Crystal record: Ti2NbRuAl4 (Pmmm)

The starting structure is that of Ti3Al5 (Pmmm), with 1/3 of the Ti replaced by Nb and 1/5 of the Al replaced by Ru in one ordered arrangement.

VASP relaxed the cell in r2SCAN, with PBE PAW potentials (Al, Ti_sv, Nb_sv, Ru_pv), a 500 eV cutoff, Gaussian smearing of 0.1 eV. That geometry also served for the hybrid HSE06 (VASP). A copy was also relaxed with PBEsol (VASP) and the machine-learned potential SevenNet-0.

Computing times, on virtual CPUs of a shared Intel Xeon server
Method | k-points | One run
r2SCAN (VASP) | 9×9×5 | not given
r2SCAN (GPAW) | 9×9×5 | 2.6 min on 8 CPUs
PBEsol (VASP) | 9×9×5 | not given
LAK (VASP) | 9×9×5 | not given
TM (VASP) | 9×9×5 | not given
HSE06 (VASP) | 8×8×4 | not given
HSE12 (VASP) | 8×8×4 | not given
SevenNet-0 | n/a | under 1 s on 1 CPU
One run is the wall time to compute the 8-atom cell from scratch, at fixed geometry with those k-points, plus any analysis of its bands, orbitals and charges, which differs between methods. HSE06 (VASP) takes its exact exchange from every second k-point along each axis. HSE12 (VASP) takes its exact exchange from every second k-point along each axis.

HSE06 tends to make a metal's bands too wide and its moments too large, so a GGA is often nearer to measurement. The density of states is a broadened average over interpolated bands, and can be 20% or more from the value at the Fermi level itself.

The crystal is orthorhombic (Pmmm). Its primitive cell in POSCAR format:
Ti2NbRuAl4
1.0
3.9698 0 0
0 3.9389 0
0 0 7.9205
Al Ti Nb Ru
4 2 1 1
Direct
0 0 0
0.5 0.5 0.5
0.5 0 0.2649
0.5 0 0.7351
0 0.5 0.2667
0 0.5 0.7333
0.5 0.5 0
0 0 0.5

Formation energy (eV/atom): r2SCAN gives −0.492, PBEsol gives −0.433, SevenNet-0 gives −0.528
Volume per atom (Å³): r2SCAN gives 15.48, PBEsol gives 15.25, SevenNet-0 gives 15.78
Bulk modulus (GPa): SevenNet-0 gives 144
Density of states at E_F (states/eV per atom): r2SCAN gives 0.66, HSE06 gives 0.45, PBEsol gives 0.70

It has no band gap in r2SCAN, and the states at the Fermi level are mainly Ti d and Ru d. It has none in HSE06 or HSE12 either.

At 0 K, SevenNet-0 finds a vibration that is very soft or unstable.